Relaxed structures: C17H15NO4

Hydrostatic pressure was applied to C17H15NO4. The atoms and the lattice relaxed at each pressure.

C17H15NO4 (P1), relaxed in r2SCAN+D4 (our DFT code):
37
Lattice="0.1495 -6.1664 -0.0216 7.574 0.0067 0.0284 2.8077 -0.3206 7.4161" pbc="T T T"
C 0.222 -5.519 0.096
C 0.775 -4.268 0.378
C 3.268 -4.009 0.379
H 3.322 -5.068 0.65
H 6.15 -0.809 0.655
C 6.742 -6.017 0.864
H 3.885 -2.506 1.394
C 7.812 -3.502 1.451
O 3.272 -3.246 1.557
H 8.218 -2.526 1.673
C 6.255 -5.247 1.913
C 6.772 -3.993 2.216
O 4.382 -0.568 2.327
N 5.179 -5.775 2.728
H 6.351 -3.424 3.033
H 1.664 -0.916 3.173
H 2.571 -4.741 3.407
O 4.962 -5.245 3.812
C 8.767 -0.267 3.936
C 1.787 -5.13 4.041
H 4.255 -3.04 4.495
H 7.388 -1.772 4.628
C 7.738 -0.753 4.735
C 8.798 -4.315 5.039
H 4.281 -1.269 5.006
H 9.159 -3.307 5.197
C 4.376 -2.311 5.287
C 7.313 -6.108 5.679
C 7.771 -4.8 5.858
H 4.823 -4.741 6.086
H 6.388 -0.351 6.331
C 4.624 -2.683 6.539
H 3.406 -6.416 6.678
C 7.278 -3.933 6.94
C 4.758 -4.112 6.974
O 7.81 -2.862 7.199
H 4.737 -1.936 7.32

C17H15NO4 (P1), at 1.5 GPa, relaxed in HSE06+D3 (VASP):
37
Lattice="0.0962 -5.9596 0.015 7.4364 0.0683 -0.0394 2.6874 -0.332 7.2066" pbc="T T T"
C 0.164 -5.337 0.145
C 0.708 -4.086 0.411
C 3.187 -3.859 0.375
H 3.241 -4.921 0.627
H 6.028 -0.778 0.618
C 6.561 -5.775 0.856
C 7.606 -3.248 1.402
H 3.809 -2.364 1.409
O 3.212 -3.117 1.563
H 7.996 -2.262 1.6
C 6.077 -4.999 1.894
C 6.574 -3.736 2.173
O 4.277 -0.529 2.281
N 5.017 -5.526 2.708
H 6.138 -3.154 2.972
H 1.651 -1.032 2.999
H 2.487 -4.645 3.266
C 8.608 -0.323 3.69
O 4.803 -4.994 3.787
C 1.71 -5.043 3.9
H 3.984 -2.875 4.318
H 7.226 -1.819 4.374
C 7.578 -0.804 4.484
C 8.588 -4.171 4.833
H 4.065 -1.114 4.834
H 8.955 -3.167 4.997
C 4.149 -2.156 5.11
C 7.105 -5.956 5.465
C 7.562 -4.654 5.645
H 4.599 -4.586 5.9
H 6.234 -0.408 6.079
C 4.44 -2.532 6.347
H 3.216 -6.246 6.516
C 7.066 -3.792 6.724
C 4.561 -3.956 6.786
O 7.594 -2.72 6.981
H 4.599 -1.784 7.12

C17H15NO4 (P1), at 1.5 GPa, relaxed in r2SCAN+D3(BJ) (our DFT code):
37
Lattice="0.0652 -5.9417 -0.0067 7.3482 0.1051 -0.0882 2.6059 -0.2921 7.1527" pbc="T T T"
C 0.127 -5.32 0.133
C 0.671 -4.062 0.395
C 3.155 -3.842 0.352
H 3.205 -4.904 0.609
H 5.933 -0.741 0.593
C 6.437 -5.72 0.801
C 7.482 -3.182 1.338
H 3.769 -2.335 1.366
O 3.176 -3.089 1.537
H 7.873 -2.194 1.528
C 5.953 -4.937 1.838
C 6.451 -3.671 2.117
O 4.179 -0.487 2.257
N 4.894 -5.463 2.658
H 6.014 -3.09 2.915
H 1.612 -1.039 2.967
H 2.426 -4.636 3.199
C 8.484 -0.289 3.607
O 4.685 -4.929 3.739
C 1.649 -5.027 3.837
H 3.875 -2.807 4.24
H 7.093 -1.778 4.299
C 7.449 -0.764 4.405
C 8.446 -4.11 4.722
H 3.971 -1.045 4.757
H 8.819 -3.108 4.886
C 4.046 -2.089 5.032
C 6.949 -5.89 5.364
C 7.418 -4.587 5.542
H 4.477 -4.531 5.823
H 6.106 -0.353 6.001
C 4.33 -2.47 6.272
H 3.096 -6.187 6.448
C 6.94 -3.726 6.628
C 4.438 -3.897 6.706
O 7.459 -2.646 6.871
H 4.495 -1.731 7.052

C17H15NO4 (P1), at 1.5 GPa, relaxed in r2SCAN+D4 (our DFT code):
37
Lattice="0.0686 -5.9601 -0.0017 7.3674 0.1014 -0.0807 2.6204 -0.3006 7.1557" pbc="T T T"
C 0.137 -5.335 0.133
C 0.677 -4.077 0.396
C 3.159 -3.853 0.362
H 3.208 -4.915 0.619
H 5.961 -0.745 0.589
C 6.466 -5.741 0.804
C 7.505 -3.203 1.347
H 3.777 -2.349 1.376
O 3.181 -3.101 1.545
H 7.894 -2.215 1.543
C 5.978 -4.961 1.841
C 6.474 -3.695 2.123
O 4.206 -0.499 2.252
N 4.92 -5.492 2.66
H 6.035 -3.117 2.923
H 1.619 -1.033 2.97
H 2.433 -4.647 3.211
C 8.509 -0.286 3.617
O 4.706 -4.957 3.741
C 1.655 -5.039 3.847
H 3.896 -2.831 4.252
H 7.12 -1.779 4.306
C 7.474 -0.764 4.413
C 8.469 -4.128 4.739
H 3.989 -1.068 4.766
H 8.839 -3.125 4.901
C 4.065 -2.111 5.043
C 6.974 -5.91 5.376
C 7.439 -4.607 5.555
H 4.5 -4.55 5.833
H 6.127 -0.356 6.007
C 4.348 -2.491 6.284
H 3.126 -6.208 6.451
C 6.96 -3.747 6.643
C 4.461 -3.917 6.717
O 7.479 -2.667 6.886
H 4.511 -1.751 7.063

C17H15NO4 (P1), at 3 GPa, relaxed in rVV10 (our DFT code):
37
Lattice="0.0371 -5.8346 -0.0021 7.2794 0.1374 -0.1465 2.522 -0.2807 7.0578" pbc="T T T"
C 0.087 -5.233 0.147
C 3.123 -3.77 0.338
C 0.631 -3.968 0.401
H 3.172 -4.839 0.591
H 5.854 -0.738 0.564
C 6.334 -5.605 0.771
C 7.377 -3.044 1.287
H 3.735 -2.248 1.381
O 3.146 -3.022 1.547
H 7.765 -2.046 1.463
C 5.852 -4.811 1.81
C 6.349 -3.534 2.079
O 4.073 -0.467 2.216
N 4.789 -5.334 2.631
H 5.901 -2.942 2.873
H 1.601 -1.088 2.872
H 2.375 -4.557 3.108
C 8.397 -0.302 3.456
O 4.584 -4.798 3.733
C 1.603 -4.958 3.754
H 3.712 -2.712 4.124
H 6.996 -1.799 4.15
C 7.357 -0.781 4.259
C 8.338 -4.011 4.595
H 3.832 -0.943 4.643
H 8.721 -3.007 4.764
C 3.904 -1.992 4.919
C 6.829 -5.8 5.233
C 7.305 -4.493 5.418
H 4.34 -4.451 5.724
H 6.012 -0.374 5.87
C 4.213 -2.378 6.16
H 2.924 -0.254 6.358
C 6.826 -3.637 6.513
C 4.315 -3.806 6.605
O 7.349 -2.543 6.755
H 4.403 -1.632 6.938

C17H15NO4 (P1), at 3 GPa, relaxed in r2SCAN+D4 (our DFT code):
37
Lattice="0.0245 -5.8509 0.002 7.2408 0.1533 -0.1372 2.5163 -0.2812 7.0186" pbc="T T T"
C 0.087 -5.239 0.141
C 3.092 -3.772 0.349
C 0.62 -3.979 0.401
H 5.841 -0.71 0.547
H 3.142 -4.834 0.599
C 6.3 -5.598 0.762
C 7.323 -3.051 1.292
H 3.705 -2.266 1.361
O 3.116 -3.022 1.533
H 7.704 -2.059 1.474
C 5.815 -4.816 1.796
C 6.299 -3.546 2.072
O 4.102 -0.472 2.21
N 4.766 -5.349 2.615
H 5.849 -2.967 2.864
H 1.599 -1.071 2.865
H 2.354 -4.574 3.101
C 8.357 -0.274 3.452
C 1.584 -4.97 3.741
O 4.55 -4.811 3.692
H 3.708 -2.715 4.12
H 6.966 -1.764 4.14
C 7.322 -0.751 4.247
C 8.277 -4.011 4.581
H 3.837 -0.958 4.637
H 8.654 -3.012 4.751
C 3.9 -2.001 4.91
C 6.78 -5.79 5.215
C 7.249 -4.49 5.395
H 4.319 -4.445 5.697
H 5.977 -0.345 5.84
C 4.195 -2.386 6.145
H 2.962 -6.085 6.316
C 6.775 -3.637 6.485
C 4.291 -3.81 6.576
O 7.284 -2.551 6.721
H 4.384 -1.649 6.922

C17H15NO4 (P1), at 4.5 GPa, relaxed in HSE06+D3 (VASP):
37
Lattice="0.0106 -5.7706 0.0159 7.2009 0.1672 -0.141 2.4953 -0.2886 6.9546" pbc="T T T"
C 0.071 -5.174 0.149
C 0.601 -3.919 0.412
C 3.059 -3.717 0.356
H 5.807 -0.715 0.535
H 3.115 -4.779 0.601
C 6.253 -5.523 0.767
C 7.266 -2.982 1.297
H 3.672 -2.216 1.384
O 3.086 -2.977 1.542
H 7.642 -1.989 1.476
C 5.772 -4.748 1.802
C 6.247 -3.478 2.077
O 4.087 -0.485 2.197
N 4.729 -5.28 2.614
H 1.6 -1.082 2.8
H 5.793 -2.899 2.864
H 2.327 -4.501 3.057
C 8.319 -0.277 3.387
C 1.566 -4.909 3.698
O 4.505 -4.741 3.685
H 3.652 -2.661 4.076
H 6.938 -1.771 4.072
C 7.292 -0.76 4.182
C 8.225 -3.947 4.541
H 3.794 -0.91 4.596
H 8.602 -2.951 4.717
C 3.854 -1.953 4.867
C 6.739 -5.729 5.167
C 7.203 -4.434 5.352
H 4.272 -4.392 5.648
H 5.955 -0.369 5.779
C 4.157 -2.337 6.096
H 2.908 -0.253 6.241
C 6.72 -3.589 6.439
C 4.249 -3.759 6.527
O 7.228 -2.504 6.681
H 4.356 -1.599 6.868

C17H15NO4 (P1), at 4.5 GPa, relaxed in r2SCAN+D3(BJ) (our DFT code):
37
Lattice="-0.0088 -5.7664 0.0033 7.1355 0.1906 -0.1812 2.4316 -0.2651 6.9153" pbc="T T T"
C 0.046 -5.167 0.144
C 3.038 -3.712 0.338
C 0.575 -3.907 0.4
H 5.736 -0.686 0.516
H 3.089 -4.774 0.585
C 6.164 -5.491 0.729
C 7.179 -2.938 1.245
H 3.644 -2.202 1.349
H 7.553 -1.943 1.415
O 3.061 -2.962 1.523
C 5.686 -4.707 1.763
C 6.16 -3.432 2.03
O 4.017 -0.452 2.179
N 4.644 -5.238 2.579
H 5.7 -2.853 2.816
H 1.576 -1.101 2.788
H 2.281 -4.514 3.009
C 8.226 -0.266 3.328
C 1.523 -4.915 3.656
O 4.424 -4.696 3.653
H 3.566 -2.624 4.017
H 6.837 -1.753 4.024
C 7.193 -0.741 4.126
C 8.121 -3.92 4.458
H 3.724 -0.874 4.539
H 8.503 -2.925 4.63
C 3.774 -1.917 4.808
C 6.622 -5.695 5.095
C 7.094 -4.398 5.274
H 4.175 -4.367 5.593
H 5.853 -0.332 5.721
C 4.073 -2.308 6.039
H 2.835 -0.224 6.206
C 6.624 -3.552 6.365
C 4.155 -3.729 6.468
O 7.125 -2.461 6.596
H 4.28 -1.576 6.815

C17H15NO4 (P1), at 4.5 GPa, relaxed in BEEF-vdW (VASP):
37
Lattice="0.024 -5.9163 0.0086 7.2948 0.1547 -0.1317 2.5401 -0.2925 7.0966" pbc="T T T"
C 0.095 -5.281 0.144
C 3.105 -3.814 0.344
C 0.625 -4.016 0.404
H 3.144 -4.876 0.595
H 5.915 -0.696 0.558
C 6.365 -5.647 0.779
C 7.383 -3.091 1.31
H 3.717 -2.308 1.386
H 7.76 -2.1 1.494
O 3.131 -3.07 1.55
C 5.88 -4.87 1.823
C 6.362 -3.592 2.097
O 4.165 -0.486 2.23
N 4.833 -5.412 2.647
H 5.917 -3.013 2.889
H 1.585 -1.069 2.898
H 2.348 -4.64 3.154
C 8.407 -0.276 3.5
O 4.611 -4.87 3.738
C 1.583 -5.036 3.795
H 3.714 -2.74 4.193
H 7.017 -1.767 4.194
C 7.377 -0.758 4.306
C 8.334 -4.075 4.648
H 3.855 -0.992 4.711
H 8.71 -3.078 4.812
C 3.915 -2.033 4.984
C 6.842 -5.864 5.293
C 7.309 -4.56 5.476
H 4.347 -4.482 5.771
H 6.048 -0.357 5.918
C 4.222 -2.419 6.22
H 2.991 -6.137 6.398
C 6.829 -3.699 6.562
C 4.321 -3.85 6.651
O 7.35 -2.605 6.799
H 4.42 -1.682 6.992

C17H15NO4 (P1), at 4.5 GPa, relaxed in r2SCAN+D4 (our DFT code):
37
Lattice="-0.0112 -5.7746 0.0055 7.1427 0.194 -0.1719 2.4431 -0.2671 6.9213" pbc="T T T"
C 0.047 -5.17 0.144
C 3.037 -3.715 0.346
C 0.575 -3.912 0.405
H 5.748 -0.681 0.516
H 3.088 -4.777 0.592
C 6.172 -5.494 0.733
C 7.184 -2.943 1.26
H 3.647 -2.207 1.357
H 7.558 -1.948 1.435
O 3.06 -2.964 1.53
C 5.692 -4.714 1.769
C 6.166 -3.441 2.043
O 4.029 -0.456 2.18
N 4.652 -5.25 2.585
H 5.707 -2.865 2.831
H 1.583 -1.094 2.787
H 2.286 -4.517 3.016
C 8.241 -0.258 3.338
C 1.527 -4.918 3.662
O 4.431 -4.711 3.659
H 3.578 -2.635 4.03
H 6.853 -1.746 4.029
C 7.208 -0.735 4.135
C 8.131 -3.923 4.474
H 3.731 -0.882 4.548
H 8.512 -2.928 4.648
C 3.784 -1.925 4.819
C 6.634 -5.7 5.107
C 7.104 -4.403 5.287
H 4.188 -4.371 5.604
H 5.868 -0.33 5.73
C 4.083 -2.313 6.05
H 2.841 -5.992 6.214
C 6.636 -3.557 6.38
C 4.166 -3.734 6.48
O 7.138 -2.467 6.61
H 4.287 -1.579 6.826

C17H15NO4 (P1), at 6 GPa, relaxed in HSE06+D3 (VASP):
37
Lattice="-0.0218 -5.7002 0.0166 7.1154 0.2031 -0.1702 2.4323 -0.2739 6.8801" pbc="T T T"
C 0.032 -5.112 0.149
C 0.561 -3.861 0.413
C 3.012 -3.668 0.353
H 5.721 -0.688 0.508
H 3.069 -4.73 0.592
C 6.136 -5.429 0.742
C 7.147 -2.886 1.269
H 3.617 -2.164 1.381
H 7.52 -1.893 1.444
O 3.033 -2.927 1.538
C 5.663 -4.655 1.78
C 6.133 -3.384 2.052
O 4.02 -0.466 2.172
N 4.628 -5.189 2.589
H 1.585 -1.09 2.734
H 5.673 -2.808 2.839
H 2.269 -4.437 2.993
C 8.218 -0.252 3.294
C 1.517 -4.852 3.638
O 4.403 -4.65 3.659
H 3.545 -2.596 4.006
H 6.839 -1.747 3.976
C 7.193 -0.738 4.089
C 8.099 -3.861 4.46
H 3.703 -0.848 4.527
H 8.481 -2.869 4.644
C 3.755 -1.89 4.795
C 6.609 -5.641 5.078
C 7.076 -4.349 5.266
H 4.157 -4.327 5.574
H 5.858 -0.353 5.687
C 4.059 -2.275 6.021
H 2.83 -0.239 6.158
C 6.6 -3.514 6.358
C 4.141 -3.693 6.451
O 7.1 -2.425 6.596
H 4.269 -1.539 6.792

C17H15NO4 (P1), at 6 GPa, relaxed in BEEF-vdW (VASP):
37
Lattice="-0.0086 -5.8298 0.0054 7.19 0.1906 -0.1693 2.4622 -0.2719 7.0098" pbc="T T T"
C 0.051 -5.208 0.142
C 3.051 -3.755 0.334
C 0.582 -3.945 0.402
H 5.804 -0.672 0.528
H 3.094 -4.816 0.58
C 6.226 -5.54 0.745
C 7.242 -2.984 1.272
H 3.659 -2.247 1.371
H 7.618 -1.992 1.447
O 3.076 -3.01 1.538
C 5.749 -4.764 1.791
C 6.227 -3.485 2.063
O 4.075 -0.468 2.206
N 4.708 -5.305 2.614
H 1.561 -1.08 2.824
H 5.778 -2.907 2.853
H 2.28 -4.562 3.07
C 8.278 -0.254 3.389
C 1.524 -4.963 3.718
O 4.487 -4.76 3.704
H 3.591 -2.652 4.108
H 6.892 -1.746 4.085
C 7.253 -0.738 4.197
C 8.182 -3.974 4.543
H 3.753 -0.907 4.628
H 8.564 -2.98 4.714
C 3.802 -1.948 4.897
C 6.69 -5.763 5.186
C 7.159 -4.461 5.369
H 4.211 -4.399 5.682
H 5.931 -0.342 5.814
C 4.109 -2.337 6.132
H 2.857 -6.037 6.301
C 6.686 -3.61 6.461
C 4.194 -3.766 6.559
O 7.201 -2.513 6.695
H 4.319 -1.605 6.904
